Relaxed structures: Ba2CaWO6

One point defect at a time was put into Ba2CaWO6: O vacancy (6-fold site); F interstitial. The perfect cell has 30 atoms. Its lattice was held, and the atoms relaxed.

A neutral O vacancy (6-fold site) in Ba2CaWO6 (I4/m), 30-atom cell, spin-polarized, relaxed in PBEsol:
29
Lattice="0 5.8805 0 5.8805 0 0 2.9402 -2.9402 -12.6192" pbc="T T T"
O 4.677 -1.51 -12.607
O 7.39 -1.204 -12.607
W 5.88 0 -12.6
O 4.371 1.204 -12.607
O 7.084 1.51 -12.607
O 5.88 0 -10.681
Ba 2.94 0 -10.536
Ba 5.88 2.94 -10.536
O 7.326 -1.77 -8.488
O 4.111 -1.445 -8.488
O 7.65 1.445 -8.488
O 4.435 1.77 -8.488
Ca 5.88 0 -8.428
W 2.94 2.94 -8.35
O 2.94 2.94 -6.447
Ba 2.94 0 -6.262
Ba 5.88 2.94 -6.262
O 5.88 0 -6.154
W 5.88 0 -4.203
O 4.313 1.127 -4.22
O 1.127 1.568 -4.22
Ca 2.94 2.94 -4.152
O 4.753 4.313 -4.22
O 1.568 4.753 -4.22
O 5.88 0 -2.273
Ba 2.94 0 -2.06
Ba 5.88 2.94 -2.06
O 2.94 2.94 -1.917
Ca 5.88 0 -0.006

A neutral F interstitial in Ba2CaWO6 (I4/m), 30-atom cell, spin-polarized, relaxed in PBEsol:
31
Lattice="0 5.8805 0 5.8805 0 0 2.9402 -2.9402 -12.6192" pbc="T T T"
W 5.852 0.036 -12.571
O 4.435 -1.23 -12.517
O 7.04 1.522 -12.54
F 4.346 1.512 -11.581
O 6.022 -0.121 -10.673
Ba 2.796 -0.035 -10.379
Ba 5.907 3.087 -10.388
O 2.704 3.158 -10.29
O 4.345 1.798 -8.49
O 4.096 -1.384 -8.396
Ca 5.804 0.075 -8.4
O 7.515 1.54 -8.385
W 2.874 3.007 -8.39
O 7.276 -1.629 -8.226
O 2.949 2.955 -6.472
Ba 2.867 0.061 -6.318
Ba 5.802 2.991 -6.307
O 5.79 0.079 -6.156
O 4.322 1.26 -4.28
O 1.452 4.757 -4.273
W 5.829 0.048 -4.237
O 1.134 1.568 -4.239
Ca 2.872 3.002 -4.24
O 4.624 4.435 -4.219
O 5.781 0.105 -2.31
Ba 2.998 0.102 -2.195
Ba 5.756 2.867 -2.219
O 3.104 2.761 -1.984
O 1.764 4.071 -1.138
O 4.271 1.691 -0.094
Ca 5.865 0.014 -0.001
